Relaxed structures: TlGeI3

Films of TlGeI3 with (010) faces were cut to different thicknesses. Each has the bulk's composition, and bare surfaces. The in-plane lattice was held at the bulk's, and all atoms relaxed.

TlGeI3 (Pnma), relaxed in HSE06:
{"group": "Pnma", "cell": {"a": 10.632, "b": 4.42, "c": 16.357}, "sites": [["Ge", "4c", 0.1641, 0.75, 0.5594], ["I", "4c", 0.0087, 0.75, 0.3878], ["I", "4c", 0.1678, 0.75, 0.9904], ["I", "4c", 0.2143, 0.25, 0.2126], ["Tl", "4c", 0.0333, 0.25, 0.8336]]}

TlGeI3 (Pnma), relaxed in PBEsol:
{"group": "Pnma", "cell": {"a": 10.066, "b": 4.322, "c": 16.004}, "sites": [["Ge", "4c", 0.1629, 0.75, 0.5577], ["I", "4c", 0.021, 0.75, 0.3871], ["I", "4c", 0.1621, 0.75, 0.9911], ["I", "4c", 0.2115, 0.25, 0.2174], ["Tl", "4c", 0.052, 0.25, 0.8276]]}

The (010) surface of TlGeI3 (Pnma), 4.3 Å film, relaxed in HSE06:
20
Lattice="16.3625 0 0 0 10.6339 0 0 0 15.1617" pbc="T T F"
I 3.11 2.391 5.293
I 5.071 7.708 5.293
I 9.039 3.554 6.451
I 15.505 8.871 6.451
Ge 0.925 3.487 6.605
Ge 7.256 8.804 6.605
Tl 5.463 4.742 6.867
Tl 2.718 10.058 6.867
I 14.161 5.117 7.301
I 10.383 10.434 7.301
I 5.98 0.2 7.861
I 2.202 5.517 7.861
Tl 13.644 0.575 8.295
Tl 10.899 5.892 8.295
Ge 9.106 1.83 8.557
Ge 15.437 7.147 8.557
I 0.858 1.762 8.711
I 7.323 7.079 8.711
I 11.291 2.926 9.869
I 13.253 8.243 9.869

The (010) surface of TlGeI3 (Pnma), 4.3 Å film, relaxed in PBEsol:
20
Lattice="15.9952 0 0 0 10.0675 0 0 0 15.1617" pbc="T T F"
I 3.064 2.098 5.497
I 4.934 7.132 5.497
I 8.719 3.446 6.282
I 15.274 8.48 6.282
Ge 0.81 3.219 6.706
Ge 7.188 8.253 6.706
Tl 5.348 4.295 7.107
Tl 2.65 9.329 7.107
I 13.923 4.751 7.296
I 10.07 9.784 7.296
I 5.925 0.283 7.865
I 2.072 5.317 7.865
Tl 13.345 0.738 8.054
Tl 10.647 5.772 8.054
Ge 8.807 1.815 8.456
Ge 15.186 6.849 8.456
I 0.721 1.588 8.879
I 7.276 6.622 8.879
I 11.061 2.936 9.665
I 12.931 7.969 9.665

The (010) surface of TlGeI3 (Pnma), 4.3 Å film, relaxed in r2SCAN:
20
Lattice="16.3235 0 0 0 10.4443 0 0 0 15.1617" pbc="T T F"
I 2.988 2.032 5.364
I 5.174 7.254 5.364
I 9.15 3.745 6.209
I 15.335 8.967 6.209
Ge 0.886 3.128 6.772
Ge 7.275 8.35 6.772
Tl 5.499 4.335 6.985
Tl 2.663 9.557 6.985
I 14.113 5.194 7.355
I 10.372 10.416 7.355
I 5.952 0.028 7.807
I 2.21 5.25 7.807
Tl 13.661 0.888 8.176
Tl 10.824 6.11 8.176
Ge 9.048 2.095 8.39
Ge 15.437 7.317 8.39
I 0.988 1.477 8.952
I 7.173 6.7 8.952
I 11.15 3.19 9.798
I 13.335 8.412 9.798

The (010) surface of TlGeI3 (Pnma), 6.5 Å film, relaxed in HSE06:
30
Lattice="16.3625 0 0 0 10.6339 0 0 0 17.3235" pbc="T T F"
I 14.442 3.686 4.914
I 10.102 9.003 4.914
I 1.971 2.783 5.686
I 6.21 8.1 5.686
Ge 0.162 4.543 6.458
Ge 8.02 9.86 6.458
I 8.048 3.677 6.633
Tl 11.579 4.562 6.554
I 0.133 8.994 6.633
Tl 12.964 9.879 6.554
Tl 2.066 0.771 8.662
I 5.586 0.959 8.662
I 11.713 1.821 8.662
Ge 8.182 1.861 8.662
I 15.606 3.061 8.662
Tl 6.115 6.088 8.662
I 2.595 6.276 8.662
I 12.831 7.138 8.662
Ge -0.001 7.178 8.662
I 8.938 8.378 8.662
I 8.048 3.677 10.69
I 0.133 8.994 10.69
Tl 11.579 4.562 10.769
Tl 12.964 9.879 10.769
Ge 0.162 4.543 10.865
Ge 8.02 9.86 10.865
I 1.971 2.783 11.638
I 6.21 8.1 11.638
I 14.442 3.686 12.409
I 10.102 9.003 12.409

The (010) surface of TlGeI3 (Pnma), 6.5 Å film, relaxed in PBEsol:
30
Lattice="15.9952 0 0 0 10.0675 0 0 0 17.3235" pbc="T T F"
I 13.623 3.546 5.186
I 10.37 8.579 5.186
I 1.537 2.374 5.532
I 6.46 7.407 5.532
Tl 12.968 0.045 6.594
Ge 15.954 4.201 6.593
Tl 11.025 5.079 6.594
Ge 8.039 9.235 6.593
I 7.716 3.406 6.665
I 0.281 8.44 6.665
I 5.641 0.216 8.662
Tl 2.077 0.669 8.662
Ge 8.176 1.625 8.662
I 11.226 2.226 8.662
I 15.134 2.526 8.662
I 2.356 5.249 8.662
Tl 5.921 5.703 8.662
Ge 15.817 6.659 8.662
I 12.767 7.26 8.662
I 8.858 7.56 8.662
Tl 12.968 0.045 10.73
I 7.716 3.406 10.658
Ge 15.954 4.201 10.73
Tl 11.025 5.079 10.73
I 0.281 8.44 10.658
Ge 8.039 9.235 10.73
I 1.537 2.374 11.791
I 6.46 7.407 11.791
I 13.623 3.546 12.138
I 10.37 8.579 12.138

The (010) surface of TlGeI3 (Pnma), 6.5 Å film, relaxed in r2SCAN:
30
Lattice="16.3235 0 0 0 10.4443 0 0 0 17.3235" pbc="T T F"
I 14.038 3.516 5.031
I 10.447 8.738 5.031
I 1.681 2.598 5.519
I 6.481 7.82 5.519
Ge 16.248 4.332 6.444
Ge 8.237 9.554 6.444
I 7.894 3.64 6.629
Tl 11.322 4.907 6.605
I 0.268 8.862 6.629
Tl 13.163 10.129 6.605
I 5.607 0.7 8.662
Tl 2.099 0.76 8.662
Ge 8.145 1.824 8.662
I 11.527 2.096 8.662
I 15.492 2.771 8.662
I 2.555 5.922 8.662
Tl 6.063 5.982 8.662
Ge 0.017 7.046 8.662
I 12.958 7.319 8.662
I 8.994 7.994 8.662
I 7.894 3.64 10.694
Tl 11.322 4.907 10.719
I 0.268 8.862 10.694
Tl 13.163 10.129 10.719
Ge 16.248 4.332 10.879
Ge 8.237 9.554 10.879
I 1.681 2.598 11.804
I 6.481 7.82 11.804
I 14.038 3.516 12.293
I 10.447 8.738 12.293

The (010) surface of TlGeI3 (Pnma), 8.6 Å film, relaxed in HSE06:
40
Lattice="16.3625 0 0 0 10.6339 0 0 0 19.4852" pbc="T T F"
I 10.119 0.033 6.129
I 14.424 5.35 6.129
I 8.182 3.592 6.298
I -0.001 8.909 6.298
I 3.38 2.268 6.394
I 4.801 7.585 6.394
Tl 13.512 0.476 6.688
Tl 11.032 5.793 6.688
Ge 0.934 3.491 6.753
Ge 7.248 8.808 6.753
Ge 9.243 1.782 8.085
Ge 15.3 7.099 8.085
Tl 5.415 4.694 8.167
Tl 2.766 10.011 8.167
I 6.381 0.094 8.45
I 1.8 5.411 8.45
I 11.758 3.065 8.514
I 12.786 8.382 8.514
I 16.256 1.804 8.677
I 8.288 7.121 8.677
I 8.075 3.513 10.808
I 0.107 8.83 10.808
I 3.576 2.252 10.971
I 14.562 5.223 11.035
I 4.605 7.569 10.971
I 9.982 10.54 11.035
Tl 13.596 0.623 11.318
Tl 10.947 5.94 11.318
Ge 1.062 3.535 11.4
Ge 7.119 8.852 11.4
Ge 9.115 1.826 12.732
Ge 15.429 7.143 12.732
Tl 5.33 4.841 12.798
Tl 2.851 10.158 12.798
I 11.561 3.048 13.092
I 12.982 8.365 13.092
I 0.001 1.725 13.188
I 8.18 7.042 13.188
I 1.938 5.284 13.357
I 6.243 10.601 13.357

The (010) surface of TlGeI3 (Pnma), 8.6 Å film, relaxed in PBEsol:
40
Lattice="15.9952 0 0 0 10.0675 0 0 0 19.4852" pbc="T T F"
I 14.114 4.861 6.332
I 9.879 9.895 6.332
I 3.359 2.131 6.438
I 8.011 3.435 6.427
I 4.638 7.164 6.438
I 15.982 8.468 6.427
Ge 0.878 3.342 6.833
Ge 7.12 8.376 6.833
Tl 13.175 0.502 6.87
Tl 10.818 5.536 6.87
Tl 5.269 4.374 8.241
Tl 2.728 9.408 8.241
Ge 8.993 1.647 8.303
Ge 15 6.681 8.303
I 6.221 0.206 8.571
I 1.777 5.239 8.571
I 15.87 1.671 8.793
I 11.531 2.92 8.75
I 8.122 6.704 8.793
I 12.462 7.954 8.75
I 3.533 2.114 10.735
I 7.873 3.363 10.692
I 4.464 7.148 10.735
I 0.125 8.397 10.692
I 14.219 4.828 10.914
I 9.774 9.862 10.914
Tl 13.267 0.66 11.245
Ge 0.995 3.387 11.183
Tl 10.726 5.693 11.245
Ge 7.002 8.421 11.183
Tl 5.177 4.532 12.616
Tl 2.821 9.565 12.616
Ge 8.875 1.692 12.652
Ge 15.118 6.725 12.652
I 11.357 2.903 13.047
I 12.636 7.937 13.047
I 0.013 1.599 13.058
I 7.984 6.633 13.058
I 6.116 0.173 13.153
I 1.881 5.207 13.153

The (010) surface of TlGeI3 (Pnma), 8.6 Å film, relaxed in r2SCAN:
40
Lattice="16.3235 0 0 0 10.4443 0 0 0 19.4852" pbc="T T F"
I 10.129 0.008 6.109
I 14.357 5.23 6.109
I 8.127 3.561 6.29
I 0.035 8.783 6.29
I 3.384 2.176 6.432
I 4.777 7.398 6.432
Tl 13.503 0.564 6.696
Tl 10.982 5.786 6.696
Ge 0.947 3.418 6.77
Ge 7.215 8.64 6.77
Ge 9.217 1.752 8.06
Ge 15.269 6.974 8.06
Tl 5.388 4.537 8.276
Tl 2.774 9.76 8.276
I 6.352 0.13 8.466
I 1.81 5.352 8.466
I 11.723 3.077 8.561
I 12.762 8.299 8.561
I 16.183 1.766 8.71
I 8.302 6.988 8.71
I 8.021 3.457 10.775
I 0.14 8.679 10.775
I 3.561 2.145 10.924
I 4.6 7.367 10.924
I 14.514 5.092 11.019
I 9.972 10.314 11.019
Tl 13.55 0.685 11.209
Tl 10.936 5.907 11.209
Ge 1.055 3.47 11.426
Ge 7.107 8.692 11.426
Ge 9.109 1.805 12.715
Ge 15.376 7.027 12.715
Tl 5.342 4.659 12.789
Tl 2.82 9.881 12.789
I 11.546 3.046 13.053
I 12.939 8.269 13.053
I 16.289 1.661 13.195
I 8.197 6.883 13.195
I 1.967 5.214 13.376
I 6.195 10.436 13.376
